Relaxed structures: ScNi2TaO6

In ScNi2TaO6, every Ni atom was replaced by Co or Cu. Each began in the structure of ScNi2TaO6, and the atoms and the lattice relaxed within its symmetry.

ScNi2TaO6 (R3), spin-polarized, relaxed in r2SCAN:
{"group": "R3", "cell": {"a": 5.135, "c": 14.151}, "sites": [["Ni", "3a", 0, 0, 0.4992], ["Ni", "3a", 0, 0, 0.9979], ["O", "9b", 0.0106, 0.3573, 0.0677], ["O", "9b", 0.0362, 0.6682, 0.5637], ["Sc", "3a", 0, 0, 0.2953], ["Ta", "3a", 0, 0, 0.7982]]}

ScNi2TaO6 (R3), spin-polarized, relaxed in HSE12s:
{"group": "R3", "cell": {"a": 5.144, "c": 14.063}, "sites": [["Ni", "3a", 0, 0, 0.0003], ["Ni", "3a", 0, 0, 0.499], ["O", "9b", 0.0286, 0.3435, 0.266], ["O", "9b", 0.039, 0.6694, 0.7703], ["Sc", "3a", 0, 0, 0.7052], ["Ta", "3a", 0, 0, 0.2017]]}

ScCo2TaO6 (R3), spin-polarized, relaxed in r2SCAN (doubtful: the cells may be in different spin or electronic states, so their differences needn't come from the stated change):
{"group": "R3", "cell": {"a": 5.102, "c": 14.129}, "sites": [["Co", "3a", 0, 0, 0.5041], ["Co", "3a", 0, 0, 0.9917], ["O", "9b", 0.0012, 0.7073, 0.8987], ["O", "9b", 0.0029, 0.3277, 0.3992], ["Sc", "3a", 0, 0, 0.2996], ["Ta", "3a", 0, 0, 0.7958]]}

ScCo2TaO6 (R3), spin-polarized, relaxed in HSE06 (doubtful: the cells may be in different spin or electronic states, so their differences needn't come from the stated change):
{"group": "R3", "cell": {"a": 5.088, "c": 14.075}, "sites": [["Co", "3a", 0, 0, 0.0099], ["Co", "3a", 0, 0, 0.4989], ["O", "9b", 0.0048, 0.3278, 0.9366], ["O", "9b", 0.0574, 0.6809, 0.7651], ["Sc", "3a", 0, 0, 0.6972], ["Ta", "3a", 0, 0, 0.204]]}

ScCo2TaO6 (R3), spin-polarized, relaxed in HSE12s (doubtful: the cells may be in different spin or electronic states, so their differences needn't come from the stated change):
{"group": "R3", "cell": {"a": 5.093, "c": 13.968}, "sites": [["Co", "3a", 0, 0, 0.5018], ["Co", "3a", 0, 0, 0.9904], ["O", "9b", 0.0119, 0.3384, 0.7297], ["O", "9b", 0.0179, 0.7286, 0.9018], ["Sc", "3a", 0, 0, 0.3026], ["Ta", "3a", 0, 0, 0.7955]]}

ScCu2TaO6 (R3), spin-polarized, unstable to distortion according to a learned potential, relaxed in r2SCAN (doubtful):
{"group": "R3", "cell": {"a": 5.156, "c": 14.214}, "sites": [["Cu", "3a", 0, 0, 0.4996], ["Cu", "3a", 0, 0, 0.9976], ["O", "9b", 0.0006, 0.7009, 0.1045], ["O", "9b", 0.0303, 0.3436, 0.2665], ["Sc", "3a", 0, 0, 0.7042], ["Ta", "3a", 0, 0, 0.2006]]}
